Tetragonal HfTi4C2N3 from first principles

The starting structure is that of TiN (Fm-3m), with 2/5 of the N replaced by C and 1/5 of the Ti replaced by Hf in one ordered arrangement.

Method
Our DFT code relaxed the cell in r2SCAN, with our DFT code's soft PAW datasets, plane waves to 500 eV, Gaussian smearing of 0.1 eV. That geometry also served for the hybrid HSE06 (our DFT code). A copy was also relaxed with PBEsol (our DFT code).

Computing times, on virtual CPUs of a shared AMD EPYC server
Method | k-points | One run
r2SCAN (our DFT code) | 9×9×9 | 1.9 min on 1 CPU
r2SCAN (VASP) | 9×9×9 | not given
PBEsol (our DFT code) | 9×9×9 | 71 s on 1 CPU
r2SCAN+D3(BJ)-ATM (our DFT code) | 9×9×9 | 66 s on 1 CPU
HSE06 (our DFT code) | 9×9×9 | 2 min on 12 CPUs
HISS (our DFT code) | 9×9×9 | 70 s on 12 CPUs
One run is the wall time to compute the 10-atom cell from scratch, at fixed geometry with those k-points, plus any analysis of its bands, orbitals and charges, which differs between methods.

The formation energy's elemental references include diamond-cubic C. HSE06 tends to make a metal's bands too wide and its moments too large, so a GGA is often nearer to measurement. The density of states is a broadened average over interpolated bands, and can be 20% or more from the value at the Fermi level itself.

Structure
The crystal is tetragonal (I4mm). Its primitive cell in JSON:
{"lattice_angstrom": [[0.0, 3.0704, 0.0], [-3.0704, 0.0, 0.0], [1.5352, 1.5352, 10.8874]], "species": ["C", "C", "N", "N", "N", "Ti", "Ti", "Ti", "Ti", "Hf"], "fractional": [[0.8978, 0.1022, 0.2043], [0.4972, 0.5028, 0.0055], [0.2999, 0.7001, 0.4002], [0.7032, 0.2968, 0.5935], [0.1031, 0.8969, 0.7939], [0.9937, 0.0063, 0.0126], [0.3975, 0.6025, 0.205], [0.8017, 0.1983, 0.3966], [0.2064, 0.7936, 0.5871], [0.5994, 0.4006, 0.8012]]}

Properties
Formation energy (eV/atom): r2SCAN gives −1.593, PBEsol gives −1.523
Volume per atom (Å³): r2SCAN gives 10.26, PBEsol gives 10.05
Bulk modulus (GPa): PBEsol gives 275
Density of states at E_F (states/eV per atom): r2SCAN gives 0.34, HSE06 gives 0.27, PBEsol gives 0.34

It has no band gap in r2SCAN, and the states at the Fermi level are mainly Ti d. It has none in HSE06 or HISS either.

Stability
At 0 K, PBEsol finds no imaginary vibration at the zone centre.